Relaxed structures: MgZr5Zn4

Films of MgZr5Zn4 were cut with (110) or (101) faces. Each has the bulk's composition, and bare surfaces. Indices refer to the conventional cell of the ordered crystal (P4/mmm). On the cubic axes of the simpler crystal in which Mg and Zn aren't told apart, (110) is of the type {110} and (101) is of the type {510}. The in-plane lattice was held at the bulk's, and all atoms relaxed.

MgZr5Zn4 (P4/mmm), relaxed in PBEsol:
{"group": "P4/mmm", "cell": {"a": 3.31, "c": 16.887}, "sites": [["Mg", "1a", 0, 0, 0], ["Zn", "2g", 0, 0, 0.2084], ["Zn", "2g", 0, 0, 0.4032], ["Zr", "1d", 0.5, 0.5, 0.5], ["Zr", "2h", 0.5, 0.5, 0.1124], ["Zr", "2h", 0.5, 0.5, 0.3065]]}

The (110) surface of MgZr5Zn4 (P4/mmm), 9.4 Å film, relaxed in r2SCAN:
40
Lattice="16.9473 0 0 0 4.7388 0 0 0 20.022" pbc="T T F"
Zn 3.585 2.369 6.213
Zn 13.363 2.369 6.213
Zn 6.983 2.369 6.323
Zn 9.965 2.369 6.323
Zr 5.241 0 6.355
Zr 11.706 0 6.355
Mg 0 2.369 6.476
Zr 2.265 0 6.74
Zr 14.683 0 6.74
Zr 8.474 0 6.779
Zr 5.249 2.369 8.584
Zr 11.698 2.369 8.584
Mg 0 0 8.771
Zn 6.675 0 8.945
Zn 10.272 0 8.945
Zr 2.011 2.369 8.865
Zr 8.474 2.369 8.911
Zr 14.936 2.369 8.865
Zn 3.819 0 8.989
Zn 13.128 0 8.989
Zn 3.819 2.369 11.033
Zn 13.128 2.369 11.033
Zr 8.474 0 11.111
Zn 6.675 2.369 11.077
Zn 10.272 2.369 11.077
Zr 2.011 0 11.157
Zr 14.936 0 11.157
Mg 0 2.369 11.251
Zr 5.249 0 11.438
Zr 11.698 0 11.438
Zr 8.474 2.369 13.243
Zr 2.265 2.369 13.282
Zr 14.683 2.369 13.282
Mg 0 0 13.546
Zn 6.983 0 13.699
Zn 9.965 0 13.699
Zr 5.241 2.369 13.667
Zr 11.706 2.369 13.667
Zn 3.585 0 13.809
Zn 13.363 0 13.809

The (110) surface of MgZr5Zn4 (P4/mmm), 9.4 Å film, relaxed in PBEsol:
40
Lattice="16.8873 0 0 0 4.6814 0 0 0 20.022" pbc="T T F"
Zn 3.6 2.341 6.204
Zn 13.287 2.341 6.204
Zn 7 2.341 6.273
Zn 9.888 2.341 6.273
Zr 5.26 0 6.415
Zr 11.627 0 6.415
Mg 0 2.341 6.504
Zr 2.3 0 6.822
Zr 14.587 0 6.822
Zr 8.444 0 6.865
Zr 5.255 2.341 8.54
Zr 11.632 2.341 8.54
Mg 0 0 8.796
Zr 2.042 2.341 8.884
Zr 8.444 2.341 8.903
Zr 14.846 2.341 8.884
Zn 3.864 0 9.036
Zn 6.644 0 9.001
Zn 10.243 0 9.001
Zn 13.024 0 9.036
Zn 3.864 2.341 10.986
Zn 6.644 2.341 11.021
Zn 10.243 2.341 11.021
Zn 13.024 2.341 10.986
Zr 2.042 0 11.138
Zr 8.444 0 11.119
Zr 14.846 0 11.138
Mg 0 2.341 11.226
Zr 5.255 0 11.482
Zr 11.632 0 11.482
Zr 2.3 2.341 13.2
Zr 8.444 2.341 13.157
Zr 14.587 2.341 13.2
Mg 0 0 13.518
Zr 5.26 2.341 13.607
Zr 11.627 2.341 13.607
Zn 7 0 13.749
Zn 9.888 0 13.749
Zn 3.6 0 13.818
Zn 13.287 0 13.818

The (101) surface of MgZr5Zn4 (P4/mmm), 13.0 Å film, relaxed in r2SCAN:
40
Lattice="17.2754 0 0 0 3.3508 0 0 0 25.3649" pbc="T T F"
Zn 10.118 0 6.554
Zr 1.958 1.675 6.586
Zn 13.119 0 7.033
Mg 16.53 0 7.119
Zr 4.854 1.675 7.285
Zr 8.14 1.675 7.922
Zr 11.294 1.675 8.436
Zn 2.86 0 8.598
Zr 14.47 1.675 8.865
Zn 6.095 0 9.126
Zr 0.688 1.675 9.476
Zn 9.398 0 9.881
Zn 12.69 0 10.412
Zr 4.129 1.675 10.471
Mg 15.917 0 10.972
Zr 7.385 1.675 11.093
Zn 2.009 0 11.437
Zr 10.72 1.675 11.798
Zn 5.404 0 12.381
Zr 13.858 1.675 12.432
Zr 0.221 1.675 12.933
Zn 8.676 0 12.984
Zr 3.36 1.675 13.567
Zn 12.071 0 13.928
Zr 6.694 1.675 14.272
Mg 15.438 0 14.393
Zr 9.951 1.675 14.894
Zn 1.389 0 14.953
Zn 4.682 0 15.484
Zr 13.392 1.675 15.889
Zn 7.985 0 16.239
Zr 16.885 1.675 16.5
Zn 11.22 0 16.767
Zr 2.786 1.675 16.929
Zr 5.939 1.675 17.443
Zr 9.225 1.675 18.08
Mg 14.824 0 18.246
Zn 0.96 0 18.332
Zn 3.961 0 18.811
Zr 12.122 1.675 18.779

The (101) surface of MgZr5Zn4 (P4/mmm), 13.0 Å film, relaxed in PBEsol:
40
Lattice="17.2087 0 0 0 3.3102 0 0 0 25.3649" pbc="T T F"
Zn 10.039 0 6.62
Zr 1.957 1.655 6.704
Zn 13.028 0 7.077
Mg 16.419 0 7.174
Zr 4.832 1.655 7.336
Zr 8.075 1.655 7.982
Zr 11.223 1.655 8.5
Zn 2.876 0 8.676
Zr 14.367 1.655 8.908
Zn 6.046 0 9.179
Zr 0.681 1.655 9.488
Zn 9.343 0 9.924
Zn 12.624 0 10.446
Zr 4.117 1.655 10.524
Mg 15.851 0 10.974
Zr 7.345 1.655 11.109
Zn 1.992 0 11.433
Zr 10.679 1.655 11.816
Zn 5.39 0 12.403
Zr 13.797 1.655 12.442
Zr 0.229 1.655 12.923
Zn 8.636 0 12.961
Zr 3.346 1.655 13.549
Zn 12.034 0 13.932
Zr 6.68 1.655 14.256
Mg 15.383 0 14.391
Zr 9.908 1.655 14.841
Zn 1.401 0 14.919
Zn 4.682 0 15.441
Zr 13.344 1.655 15.877
Zn 7.979 0 16.186
Zr 16.867 1.655 16.457
Zn 11.15 0 16.689
Zr 2.802 1.655 16.865
Zr 5.95 1.655 17.383
Zr 9.193 1.655 18.029
Mg 14.815 0 18.191
Zn 0.998 0 18.288
Zn 3.987 0 18.745
Zr 12.068 1.655 18.661
